Relaxed structures: Ge3Si

One point defect at a time was put into strained Ge3Si: Ge-on-Si antisite; Ge vacancy (site 2 of 3). The perfect cell has 32 atoms. Its lattice was held, and the atoms relaxed.

Ge3Si (R-3m), under +1% of biaxial strain in the (0001) plane ({111} on the underlying cubic axes), relaxed in PBE:
{"group": "R-3m", "cell": {"a": 4.057, "c": 39.173}, "sites": [["Ge", "6c", 0, 0, 0.2197], ["Ge", "6c", 0, 0, 0.2834], ["Ge", "6c", 0, 0, 0.4682], ["Si", "6c", 0, 0, 0.0302]]}

A neutral Ge-on-Si antisite in Ge3Si (R-3m), under +1% of biaxial strain in the (0001) plane ({111} on the underlying cubic axes), 32-atom cell, relaxed in PBE:
{"group": "R3m", "cell": {"a": 8.114, "c": 39.173}, "sites": [["Ge", "3a", 0, 0, 0.0303], ["Ge", "3a", 0, 0, 0.2196], ["Ge", "3a", 0, 0, 0.2834], ["Ge", "3a", 0, 0, 0.4686], ["Ge", "3a", 0, 0, 0.5318], ["Ge", "3a", 0, 0, 0.7166], ["Ge", "3a", 0, 0, 0.7803], ["Ge", "9b", 0, 0.5, 0.4682], ["Ge", "9b", 0, 0.5, 0.5318], ["Ge", "9b", 0.0003, 0.5002, 0.2196], ["Ge", "9b", 0.0005, 0.5003, 0.2832], ["Ge", "9b", 0.1671, 0.3342, 0.1139], ["Ge", "9b", 0.1691, 0.3382, 0.0503], ["Si", "3a", 0, 0, 0.9687], ["Si", "9b", 0.0001, 0.5001, 0.0302], ["Si", "9b", 0.0002, 0.5001, 0.9698]]}

A neutral Ge vacancy (site 2 of 3) in Ge3Si (R-3m), under +1% of biaxial strain in the (0001) plane ({111} on the underlying cubic axes), 32-atom cell, relaxed in PBE:
{"group": "R3m", "cell": {"a": 8.114, "c": 39.173}, "sites": [["Ge", "3a", 0, 0, 0.0314], ["Ge", "3a", 0, 0, 0.2237], ["Ge", "3a", 0, 0, 0.719], ["Ge", "3a", 0, 0, 0.7845], ["Ge", "3a", 0, 0, 0.9677], ["Ge", "9b", 0.0001, 0.5, 0.7836], ["Ge", "9b", 0.0026, 0.5013, 0.0302], ["Ge", "9b", 0.0116, 0.5058, 0.9659], ["Ge", "9b", 0.1668, 0.3336, 0.613], ["Ge", "9b", 0.1668, 0.3337, 0.0528], ["Ge", "9b", 0.1675, 0.335, 0.5495], ["Si", "3a", 0, 0, 0.4699], ["Si", "3a", 0, 0, 0.5304], ["Si", "9b", 0.1682, 0.3364, 0.8041], ["Si", "9b", 0.1698, 0.3396, 0.8651]]}
